Computed properties of Gd2Ru3Fe3Si4 (P2/m)

This crystal was modelled from La2Ru3Fe3Si4 (Pm; itself made from LaRu3Si2 by substitution) by replacing La by Gd.

How was it computed?
Structure relaxed by PBEsol in the program VASP. Also run on that structure: revPBE+U (our DFT code; an effective U of 6 eV on Gd f and 6 eV on Nd f (orthogonalised atomic orbitals)). Relaxed separately: the machine-learned potential PET-OMat-S.

Computing times, on virtual CPUs of a shared Intel Xeon (Granite Rapids) server
Method | k-points | One run
PBEsol (VASP) | 6×4×6 | not given
revPBE+U (our DFT code) | 6×4×6 | 2.4 min on 4 CPUs
PET-OMat-S | n/a | 1.1 s on 1 CPU
One run is the wall time to compute the 12-atom cell from scratch, at fixed geometry with those k-points, plus any analysis of its bands, orbitals and charges, which differs between methods.

PBEsol: The 4f electrons are frozen in the core as in Lu3+, so there are no 4f levels or moments; without U the 4f levels lie too near the Fermi level. revPBE+U: An open 4f shell can settle in one of several states, which need not be the lowest. The spins were started parallel, and another order may lie lower.

Where are the atoms?
data_Gd2Ru3Fe3Si4
_symmetry_space_group_name_H-M 'P2/m'
_symmetry_Int_Tables_number 10
_cell_length_a 5.163
_cell_length_b 7.261
_cell_length_c 5.318
_cell_angle_alpha 90
_cell_angle_beta 117.31
_cell_angle_gamma 90
loop_
_atom_site_label
_atom_site_fract_x
_atom_site_fract_y
_atom_site_fract_z
Si1 0.3343 0.2459 0.6534
Fe1 0.5 0.5 0.5
Fe2 0.5 0 0.5
Fe3 0 0 0.5
Ru1 0.5 0 0
Ru2 0 0.5 0.5
Ru3 0.5 0.5 0
Gd1 0 0.2513 0

What is known of its stability?
At 0 K, PET-OMat-S finds it unstable, with imaginary vibration at the zone centre (down to 32i cm⁻¹).

What does the calculation predict?
Formation energy (eV/atom): PET-OMat-S gives −0.570
Spin moment per atom (μB): revPBE+U gives 1.52
Volume per atom (Å³): PET-OMat-S gives 15.30
Bulk modulus (GPa): PET-OMat-S gives 148